Relaxed structures: Mn2P2O7

In Mn2P2O7, one Mn atom in 8 was replaced by Fe, Au or Bi. All runs used one cell of 44 atoms, in which the atoms and the lattice relaxed.

Mn2P2O7 (C2/m), spin-polarized, not the ground state, relaxed in r2SCAN+rVV10:
{"group": "C2/m", "cell": {"a": 6.617, "b": 8.534, "c": 4.527, "beta": 102.62}, "sites": [["Mn", "4g", 0, 0.3078, 0], ["O", "2c", 0, 0, 0.5], ["O", "4i", 0.1254, 0.5, 0.2902], ["O", "8j", 0.227, 0.1483, 0.225], ["P", "4i", 0.2177, 0, 0.4091]]}

Fe substituting for Mn in Mn2P2O7 (C2/m), 1 in 8, spin-polarized, not the ground state, relaxed in r2SCAN:
{"group": "C2", "cell": {"a": 12.37, "b": 8.565, "c": 9.954, "beta": 107.99}, "sites": [["Fe", "2a", 0, 0.0585, 0], ["Mn", "2a", 0, 0.4424, 0], ["Mn", "2b", 0, 0.5595, 0.5], ["Mn", "2b", 0, 0.9428, 0.5], ["Mn", "4c", 0.2491, 0.0595, 0.7496], ["Mn", "4c", 0.2499, 0.9427, 0.2486], ["O", "4c", 0.0082, 0.25, 0.8657], ["O", "4c", 0.0103, 0.7518, 0.3632], ["O", "4c", 0.051, 0.8973, 0.1619], ["O", "4c", 0.0557, 0.1038, 0.6691], ["O", "4c", 0.0563, 0.3993, 0.6711], ["O", "4c", 0.059, 0.6026, 0.1692], ["O", "4c", 0.1257, 0.2525, 0.3747], ["O", "4c", 0.1266, 0.7356, 0.8743], ["O", "4c", 0.1887, 0.1019, 0.0799], ["O", "4c", 0.1922, 0.8991, 0.5806], ["O", "4c", 0.1931, 0.6035, 0.5807], ["O", "4c", 0.1957, 0.3973, 0.0827], ["O", "4c", 0.2391, 0.25, 0.8856], ["O", "4c", 0.24, 0.7526, 0.3851], ["P", "4c", 0.0048, 0.7486, 0.2083], ["P", "4c", 0.0054, 0.2511, 0.7117], ["P", "4c", 0.2425, 0.2476, 0.0397], ["P", "4c", 0.2433, 0.7517, 0.5393]]}

Fe substituting for Mn in Mn2P2O7 (C2/m), 1 in 8, spin-polarized, not the ground state, relaxed in PBEsol:
{"group": "C2", "cell": {"a": 12.365, "b": 8.527, "c": 9.934, "beta": 108.18}, "sites": [["Fe", "2a", 0, 0.0585, 0], ["Mn", "2a", 0, 0.4425, 0], ["Mn", "2b", 0, 0.5595, 0.5], ["Mn", "2b", 0, 0.9434, 0.5], ["Mn", "4c", 0.2497, 0.0594, 0.7499], ["Mn", "4c", 0.2497, 0.4433, 0.7512], ["O", "4c", 0.0091, 0.2501, 0.8672], ["O", "4c", 0.0115, 0.7525, 0.3654], ["O", "4c", 0.0515, 0.8995, 0.1617], ["O", "4c", 0.0566, 0.4006, 0.6705], ["O", "4c", 0.0575, 0.1018, 0.6693], ["O", "4c", 0.0591, 0.6016, 0.1689], ["O", "4c", 0.1254, 0.2488, 0.3755], ["O", "4c", 0.1272, 0.7362, 0.8731], ["O", "4c", 0.1875, 0.1007, 0.0801], ["O", "4c", 0.1918, 0.6015, 0.5801], ["O", "4c", 0.1925, 0.9003, 0.5816], ["O", "4c", 0.1941, 0.3995, 0.0822], ["O", "4c", 0.2383, 0.2504, 0.884], ["O", "4c", 0.2388, 0.7529, 0.383], ["P", "4c", 0.0053, 0.7493, 0.2089], ["P", "4c", 0.0065, 0.2503, 0.7119], ["P", "4c", 0.2414, 0.2482, 0.0393], ["P", "4c", 0.2426, 0.7511, 0.5387]]}

Fe substituting for Mn in Mn2P2O7 (C2/m), 1 in 8, spin-polarized, not the ground state, relaxed in r2SCAN+rVV10:
{"group": "C2", "cell": {"a": 12.31, "b": 8.531, "c": 9.933, "beta": 107.91}, "sites": [["Fe", "2a", 0, 0.0581, 0], ["Mn", "2a", 0, 0.4433, 0], ["Mn", "2b", 0, 0.5588, 0.5], ["Mn", "2b", 0, 0.9436, 0.5], ["Mn", "4c", 0.2489, 0.0588, 0.7495], ["Mn", "4c", 0.2495, 0.9435, 0.2485], ["O", "4c", 0.0081, 0.2503, 0.8663], ["O", "4c", 0.0102, 0.7517, 0.3638], ["O", "4c", 0.0514, 0.8976, 0.1623], ["O", "4c", 0.0561, 0.1034, 0.6697], ["O", "4c", 0.0572, 0.4002, 0.6718], ["O", "4c", 0.0599, 0.6017, 0.1701], ["O", "4c", 0.1256, 0.2533, 0.3749], ["O", "4c", 0.1266, 0.7339, 0.8743], ["O", "4c", 0.1877, 0.1012, 0.0791], ["O", "4c", 0.1915, 0.8998, 0.5798], ["O", "4c", 0.1928, 0.603, 0.5802], ["O", "4c", 0.1955, 0.3979, 0.0823], ["O", "4c", 0.2392, 0.25, 0.8851], ["O", "4c", 0.24, 0.7527, 0.3845], ["P", "4c", 0.0052, 0.7482, 0.2089], ["P", "4c", 0.0058, 0.2514, 0.7122], ["P", "4c", 0.2422, 0.2474, 0.0392], ["P", "4c", 0.243, 0.7519, 0.5387]]}

Au substituting for Mn in Mn2P2O7 (C2/m), 1 in 8, spin-polarized, not the ground state, relaxed in PBEsol:
{"group": "C2", "cell": {"a": 12.486, "b": 8.527, "c": 9.931, "beta": 107.76}, "sites": [["Au", "2a", 0, 0.0462, 0], ["Mn", "2a", 0, 0.4417, 0], ["Mn", "2b", 0, 0.5586, 0.5], ["Mn", "2b", 0, 0.9392, 0.5], ["Mn", "4c", 0.2422, 0.4355, 0.7433], ["Mn", "4c", 0.2449, 0.0534, 0.7527], ["O", "4c", 0.0051, 0.7464, 0.3643], ["O", "4c", 0.0133, 0.2625, 0.8643], ["O", "4c", 0.0502, 0.3947, 0.6563], ["O", "4c", 0.0521, 0.6068, 0.1626], ["O", "4c", 0.0567, 0.0978, 0.6695], ["O", "4c", 0.0821, 0.9046, 0.1982], ["O", "4c", 0.1093, 0.8069, 0.8874], ["O", "4c", 0.1275, 0.2338, 0.3696], ["O", "4c", 0.189, 0.5927, 0.5737], ["O", "4c", 0.1938, 0.8923, 0.5804], ["O", "4c", 0.1955, 0.3889, 0.0911], ["O", "4c", 0.2414, 0.247, 0.888], ["O", "4c", 0.2451, 0.7422, 0.3849], ["O", "4c", 0.2469, 0.0969, 0.1103], ["P", "4c", 0.004, 0.2477, 0.7086], ["P", "4c", 0.0132, 0.7602, 0.2128], ["P", "4c", 0.2392, 0.7547, 0.9512], ["P", "4c", 0.2439, 0.7422, 0.5393]]}

Au substituting for Mn in Mn2P2O7 (C2/m), 1 in 8, spin-polarized, not the ground state, relaxed in r2SCAN+rVV10:
{"group": "C2", "cell": {"a": 12.377, "b": 8.574, "c": 9.953, "beta": 107.6}, "sites": [["Au", "2a", 0, 0.0547, 0], ["Mn", "2a", 0, 0.4422, 0], ["Mn", "2b", 0, 0.5603, 0.5], ["Mn", "2b", 0, 0.9405, 0.5], ["Mn", "4c", 0.2384, 0.4368, 0.7431], ["Mn", "4c", 0.2488, 0.5551, 0.2458], ["O", "4c", 0.0024, 0.2518, 0.8591], ["O", "4c", 0.0032, 0.7547, 0.3593], ["O", "4c", 0.0461, 0.3888, 0.6603], ["O", "4c", 0.048, 0.6127, 0.1608], ["O", "4c", 0.0622, 0.0948, 0.6734], ["O", "4c", 0.0764, 0.9072, 0.1859], ["O", "4c", 0.1144, 0.8113, 0.89], ["O", "4c", 0.1263, 0.2112, 0.3815], ["O", "4c", 0.1843, 0.5928, 0.5692], ["O", "4c", 0.189, 0.3954, 0.0814], ["O", "4c", 0.2018, 0.8878, 0.5868], ["O", "4c", 0.2378, 0.2478, 0.8874], ["O", "4c", 0.2396, 0.1074, 0.1113], ["O", "4c", 0.2398, 0.744, 0.3829], ["P", "4c", 0.0023, 0.2389, 0.7062], ["P", "4c", 0.0086, 0.7648, 0.2086], ["P", "4c", 0.2434, 0.7382, 0.5372], ["P", "4c", 0.2443, 0.7596, 0.9544]]}

Bi substituting for Mn in Mn2P2O7 (C2/m), 1 in 8, spin-polarized, not the ground state, relaxed in r2SCAN:
{"group": "C2", "cell": {"a": 12.425, "b": 8.72, "c": 10.036, "beta": 106.97}, "sites": [["Bi", "2a", 0, 0.0489, 0], ["Mn", "2a", 0, 0.4502, 0], ["Mn", "2b", 0, 0.5611, 0.5], ["Mn", "2b", 0, 0.9383, 0.5], ["Mn", "4c", 0.2323, 0.4327, 0.7395], ["Mn", "4c", 0.243, 0.0552, 0.7502], ["O", "4c", 0.0004, 0.7476, 0.3573], ["O", "4c", 0.0029, 0.267, 0.8599], ["O", "4c", 0.0459, 0.39, 0.6563], ["O", "4c", 0.0504, 0.1007, 0.6734], ["O", "4c", 0.0584, 0.6062, 0.1677], ["O", "4c", 0.0861, 0.8959, 0.1982], ["O", "4c", 0.1014, 0.7972, 0.8988], ["O", "4c", 0.1328, 0.2359, 0.3677], ["O", "4c", 0.1845, 0.5964, 0.569], ["O", "4c", 0.1893, 0.8892, 0.5753], ["O", "4c", 0.2049, 0.3924, 0.0915], ["O", "4c", 0.2387, 0.2429, 0.8925], ["O", "4c", 0.2474, 0.6092, 0.8773], ["O", "4c", 0.2481, 0.7401, 0.3885], ["P", "4c", 0.0024, 0.2489, 0.2936], ["P", "4c", 0.0162, 0.7557, 0.2132], ["P", "4c", 0.2348, 0.7558, 0.9496], ["P", "4c", 0.2402, 0.7418, 0.5373]]}

Bi substituting for Mn in Mn2P2O7 (C2/m), 1 in 8, spin-polarized, not the ground state, relaxed in PBEsol:
{"group": "C2", "cell": {"a": 12.409, "b": 8.689, "c": 10.013, "beta": 107.07}, "sites": [["Bi", "2a", 0, 0.0484, 0], ["Mn", "2a", 0, 0.4504, 0], ["Mn", "2b", 0, 0.5606, 0.5], ["Mn", "2b", 0, 0.9381, 0.5], ["Mn", "4c", 0.2326, 0.4329, 0.7398], ["Mn", "4c", 0.2421, 0.0552, 0.7504], ["O", "4c", 0.0012, 0.747, 0.359], ["O", "4c", 0.0037, 0.2679, 0.8614], ["O", "4c", 0.0472, 0.3913, 0.6561], ["O", "4c", 0.051, 0.0991, 0.6731], ["O", "4c", 0.059, 0.6043, 0.1672], ["O", "4c", 0.0869, 0.8969, 0.1983], ["O", "4c", 0.1015, 0.7974, 0.8993], ["O", "4c", 0.133, 0.2364, 0.3677], ["O", "4c", 0.1837, 0.5949, 0.5694], ["O", "4c", 0.1881, 0.8907, 0.575], ["O", "4c", 0.2042, 0.3946, 0.0917], ["O", "4c", 0.2375, 0.2432, 0.8907], ["O", "4c", 0.2469, 0.7394, 0.3865], ["O", "4c", 0.2494, 0.6081, 0.8774], ["P", "4c", 0.0017, 0.2491, 0.2934], ["P", "4c", 0.0169, 0.755, 0.2136], ["P", "4c", 0.2358, 0.756, 0.9499], ["P", "4c", 0.2392, 0.7418, 0.5367]]}

Bi substituting for Mn in Mn2P2O7 (C2/m), 1 in 8, spin-polarized, not the ground state, relaxed in r2SCAN+rVV10:
{"group": "C2", "cell": {"a": 12.354, "b": 8.69, "c": 10.009, "beta": 106.89}, "sites": [["Bi", "2a", 0, 0.049, 0], ["Mn", "2a", 0, 0.4513, 0], ["Mn", "2b", 0, 0.5609, 0.5], ["Mn", "2b", 0, 0.9392, 0.5], ["Mn", "4c", 0.2317, 0.4329, 0.7391], ["Mn", "4c", 0.2435, 0.0546, 0.7501], ["O", "4c", 0.0004, 0.7481, 0.6425], ["O", "4c", 0.0032, 0.2674, 0.8608], ["O", "4c", 0.0457, 0.39, 0.6562], ["O", "4c", 0.0514, 0.0997, 0.6743], ["O", "4c", 0.0592, 0.6063, 0.1684], ["O", "4c", 0.0867, 0.8973, 0.1994], ["O", "4c", 0.1011, 0.7977, 0.8998], ["O", "4c", 0.1331, 0.2334, 0.3664], ["O", "4c", 0.1835, 0.5954, 0.5679], ["O", "4c", 0.1892, 0.8895, 0.5752], ["O", "4c", 0.2037, 0.3931, 0.0905], ["O", "4c", 0.2382, 0.2429, 0.8915], ["O", "4c", 0.2475, 0.6093, 0.877], ["O", "4c", 0.2487, 0.74, 0.3885], ["P", "4c", 0.0021, 0.2483, 0.2929], ["P", "4c", 0.0165, 0.7564, 0.2136], ["P", "4c", 0.2352, 0.7561, 0.9503], ["P", "4c", 0.24, 0.7413, 0.5371]]}
